Relaxed structures: BaYSe2F

In BaYSe2F, every F atom was replaced by H or Cl. Each began in the structure of BaYSe2F, and the atoms and the lattice relaxed within its symmetry.

BaYSe2F (P4/mmm), relaxed in HSE06 (VASP):
{"group": "P4/mmm", "cell": {"a": 5.576, "c": 4.348}, "sites": [["Ba", "1a", 0, 0, 0], ["F", "1c", 0.5, 0.5, 0], ["Se", "2e", 0, 0.5, 0.5], ["Y", "1d", 0.5, 0.5, 0.5]]}

BaYSe2F (P4/mmm), relaxed in PBEsol (GPAW):
{"group": "P4/mmm", "cell": {"a": 5.531, "c": 4.31}, "sites": [["Ba", "1a", 0, 0, 0], ["F", "1c", 0.5, 0.5, 0], ["Se", "2e", 0, 0.5, 0.5], ["Y", "1d", 0.5, 0.5, 0.5]]}

BaYSe2F (P4/mmm), relaxed in LDA (VASP):
{"group": "P4/mmm", "cell": {"a": 5.478, "c": 4.268}, "sites": [["Ba", "1a", 0, 0, 0], ["F", "1c", 0.5, 0.5, 0], ["Se", "2e", 0, 0.5, 0.5], ["Y", "1d", 0.5, 0.5, 0.5]]}

BaYSe2F (P4/mmm), relaxed in mBEEF (VASP):
{"group": "P4/mmm", "cell": {"a": 5.608, "c": 4.378}, "sites": [["Ba", "1a", 0, 0, 0], ["F", "1c", 0.5, 0.5, 0], ["Se", "2e", 0, 0.5, 0.5], ["Y", "1d", 0.5, 0.5, 0.5]]}

BaYSe2F (P4/mmm), relaxed in CAM-B3LYP (VASP):
{"group": "P4/mmm", "cell": {"a": 5.601, "c": 4.368}, "sites": [["Ba", "1a", 0, 0, 0], ["F", "1c", 0.5, 0.5, 0], ["Se", "2e", 0, 0.5, 0.5], ["Y", "1d", 0.5, 0.5, 0.5]]}

BaYSe2H (P4/mmm), relaxed in PBEsol (GPAW):
{"group": "P4/mmm", "cell": {"a": 5.491, "c": 4.257}, "sites": [["Ba", "1a", 0, 0, 0], ["H", "1c", 0.5, 0.5, 0], ["Se", "2e", 0, 0.5, 0.5], ["Y", "1d", 0.5, 0.5, 0.5]]}

BaYSe2H (P4/mmm), relaxed in r2SCAN (VASP):
{"group": "P4/mmm", "cell": {"a": 5.557, "c": 4.296}, "sites": [["Ba", "1a", 0, 0, 0], ["H", "1c", 0.5, 0.5, 0], ["Se", "2e", 0, 0.5, 0.5], ["Y", "1d", 0.5, 0.5, 0.5]]}

BaYSe2H (P4/mmm), relaxed in mBEEF (VASP):
{"group": "P4/mmm", "cell": {"a": 5.58, "c": 4.338}, "sites": [["Ba", "1a", 0, 0, 0], ["H", "1c", 0.5, 0.5, 0], ["Se", "2e", 0, 0.5, 0.5], ["Y", "1d", 0.5, 0.5, 0.5]]}

BaYSe2H (P4/mmm), relaxed in CAM-B3LYP (VASP):
{"group": "P4/mmm", "cell": {"a": 5.576, "c": 4.315}, "sites": [["Ba", "1a", 0, 0, 0], ["H", "1c", 0.5, 0.5, 0], ["Se", "2e", 0, 0.5, 0.5], ["Y", "1d", 0.5, 0.5, 0.5]]}

BaYSe2Cl (P4/mmm), unstable to distortion according to a learned potential, relaxed in PBEsol (GPAW):
{"group": "P4/mmm", "cell": {"a": 5.464, "c": 5.1}, "sites": [["Ba", "1a", 0, 0, 0], ["Cl", "1c", 0.5, 0.5, 0], ["Se", "2e", 0, 0.5, 0.5], ["Y", "1d", 0.5, 0.5, 0.5]]}

BaYSe2Cl (P4/mmm), unstable to distortion according to a learned potential, relaxed in r2SCAN (VASP):
{"group": "P4/mmm", "cell": {"a": 5.522, "c": 5.163}, "sites": [["Ba", "1a", 0, 0, 0], ["Cl", "1c", 0.5, 0.5, 0], ["Se", "2e", 0, 0.5, 0.5], ["Y", "1d", 0.5, 0.5, 0.5]]}

BaYSe2Cl (P4/mmm), unstable to distortion according to a learned potential, relaxed in LDA (VASP):
{"group": "P4/mmm", "cell": {"a": 5.412, "c": 5.047}, "sites": [["Ba", "1a", 0, 0, 0], ["Cl", "1c", 0.5, 0.5, 0], ["Se", "2e", 0, 0.5, 0.5], ["Y", "1d", 0.5, 0.5, 0.5]]}

BaYSe2Cl (P4/mmm), unstable to distortion according to a learned potential, relaxed in mBEEF (VASP):
{"group": "P4/mmm", "cell": {"a": 5.546, "c": 5.196}, "sites": [["Ba", "1a", 0, 0, 0], ["Cl", "1c", 0.5, 0.5, 0], ["Se", "2e", 0, 0.5, 0.5], ["Y", "1d", 0.5, 0.5, 0.5]]}

BaYSe2Cl (P4/mmm), unstable to distortion according to a learned potential, relaxed in CAM-B3LYP (VASP):
{"group": "P4/mmm", "cell": {"a": 5.539, "c": 5.186}, "sites": [["Ba", "1a", 0, 0, 0], ["Cl", "1c", 0.5, 0.5, 0], ["Se", "2e", 0, 0.5, 0.5], ["Y", "1d", 0.5, 0.5, 0.5]]}

BaYSe2H (P4/mmm), held on the lattice of BaYSe2F, relaxed in HSE06 (VASP):
{"group": "P4/mmm", "cell": {"a": 5.576, "c": 4.348}, "sites": [["Ba", "1a", 0, 0, 0], ["H", "1c", 0.5, 0.5, 0], ["Se", "2e", 0, 0.5, 0.5], ["Y", "1d", 0.5, 0.5, 0.5]]}

BaYSe2H (P4/mmm), held on the lattice of BaYSe2F, relaxed in PBEsol (GPAW):
{"group": "P4/mmm", "cell": {"a": 5.531, "c": 4.31}, "sites": [["Ba", "1a", 0, 0, 0], ["H", "1c", 0.5, 0.5, 0], ["Se", "2e", 0, 0.5, 0.5], ["Y", "1d", 0.5, 0.5, 0.5]]}

BaYSe2H (P4/mmm), held on the lattice of BaYSe2F, relaxed in r2SCAN (VASP):
{"group": "P4/mmm", "cell": {"a": 5.585, "c": 4.356}, "sites": [["Ba", "1a", 0, 0, 0], ["H", "1c", 0.5, 0.5, 0], ["Se", "2e", 0, 0.5, 0.5], ["Y", "1d", 0.5, 0.5, 0.5]]}

BaYSe2H (P4/mmm), held on the lattice of BaYSe2F, relaxed in mBEEF (VASP):
{"group": "P4/mmm", "cell": {"a": 5.608, "c": 4.378}, "sites": [["Ba", "1a", 0, 0, 0], ["H", "1c", 0.5, 0.5, 0], ["Se", "2e", 0, 0.5, 0.5], ["Y", "1d", 0.5, 0.5, 0.5]]}

BaYSe2H (P4/mmm), held on the lattice of BaYSe2F, relaxed in CAM-B3LYP (VASP):
{"group": "P4/mmm", "cell": {"a": 5.601, "c": 4.368}, "sites": [["Ba", "1a", 0, 0, 0], ["H", "1c", 0.5, 0.5, 0], ["Se", "2e", 0, 0.5, 0.5], ["Y", "1d", 0.5, 0.5, 0.5]]}
